Crystal record: WSnTe4 (P3m1)

WSnTe4 was modelled from WSnSe4 (P3m1; itself made from SnS2 by substitution) by replacing Se by Te.

The geometry is from rVV10 (420 eV cutoff) under symmetry constraints. Single-point runs followed with r2SCAN+rVV10+SOC.

Computing times, on virtual CPUs of a shared Intel Xeon (Granite Rapids) server
Method | k-points | One run
rVV10 | 10×10×3 | 86 s on 1 CPU
r2SCAN+rVV10+SOC | 10×10×3 | 6.4 min on 2 CPUs
One run is the wall time to compute the 6-atom cell from scratch, at fixed geometry with those k-points, plus any analysis of its bands, orbitals and charges, which differs between methods.

A machine-learned potential finds that this structure, once disturbed, distorts and gains at least 90 meV per atom. The density of states is a broadened average over interpolated bands, and can be 20% or more from the value at the Fermi level itself. The geometry comes from the rVV10 functional, which tends to make lattice constants too large, by up to about 3%.

data_WSnTe4
_symmetry_space_group_name_H-M 'P3m1'
_symmetry_Int_Tables_number 156
_cell_length_a 3.907
_cell_length_b 3.907
_cell_length_c 13.751
_cell_angle_alpha 90
_cell_angle_beta 90
_cell_angle_gamma 120
loop_
_atom_site_label
_atom_site_fract_x
_atom_site_fract_y
_atom_site_fract_z
Te1 0.6667 0.3333 0.7495
Te2 0.3333 0.6667 0.265
Te3 0 0 0.9818
Te4 0 0 0.5032
Sn1 0.6667 0.3333 0.1238
W1 0.3333 0.6667 0.6267

Property | rVV10 | r2SCAN+rVV10+SOC
Formation energy (eV/atom) | 0.160 | n/a
Volume per atom (Å³) | 30.29 | n/a
Density of states at E_F (states/eV per atom) | 0.67 | 0.61

It has no band gap in rVV10, and the states at the Fermi level are mainly Te p and W d.

In rVV10 it is unstable against its elements.